Relaxed structures: ZnCl2

Films of ZnCl2 with (110) faces were cut to different thicknesses. Each has the bulk's composition, and bare surfaces. The in-plane lattice was held at the bulk's, and all atoms relaxed.

ZnCl2 (I-42d), relaxed in PBE (GPAW):
{"group": "I-42d", "cell": {"a": 5.768, "c": 10.1}, "sites": [["Cl", "8d", 0.2198, 0.75, 0.125], ["Zn", "4a", 0, 0, 0]]}

The (110) surface of ZnCl2 (I-42d), 6.2 Å film, relaxed in PBE (GPAW):
9
Lattice="6.4908 -0.0524 0 -1.3118 6.357 0 0 0 17.4255" pbc="T T F"
Cl 0.49 2.041 6.195
Cl 2.702 5.311 6.815
Zn 2.081 3.159 7.043
Cl 3.613 2.245 8.469
Zn 3.197 0.014 8.713
Cl -0.223 5.529 8.957
Zn 6.386 0.446 10.383
Cl 3.083 5.775 10.611
Cl 0.683 2.276 11.23

The (110) surface of ZnCl2 (I-42d), 8.3 Å film, relaxed in PBE (GPAW):
12
Lattice="6.4908 -0.0524 0 -1.3118 6.357 0 0 0 19.4923" pbc="T T F"
Cl 0.708 2.118 5.912
Cl 2.76 5.41 6.79
Zn 2.191 3.23 6.937
Cl 3.607 2.341 8.501
Zn 3.262 0.083 8.691
Cl -0.237 5.759 8.879
Cl 3.008 5.733 10.613
Zn 0.016 0.109 10.802
Cl 0.362 2.367 10.991
Zn 5.437 3.203 12.555
Cl -0.485 5.436 12.703
Cl 3.954 2.092 13.58

The (110) surface of ZnCl2 (I-42d), 10.3 Å film, relaxed in PBE (GPAW):
15
Lattice="6.4908 -0.0524 0 -1.3118 6.357 0 0 0 21.5591" pbc="T T F"
Cl 0.647 2.061 5.914
Cl 2.726 5.336 6.792
Zn 2.142 3.158 6.938
Cl 3.557 2.27 8.5
Zn 3.22 0.014 8.686
Cl -0.279 5.687 8.856
Cl 2.964 5.653 10.612
Zn 6.472 -0.037 10.78
Cl 0.209 2.299 10.947
Cl -0.454 5.474 12.703
Zn 5.79 3.143 12.873
Cl 3.643 2.375 13.059
Zn 2.497 3.59 14.621
Cl 0.474 2.594 14.767
Cl 3.283 5.269 15.645
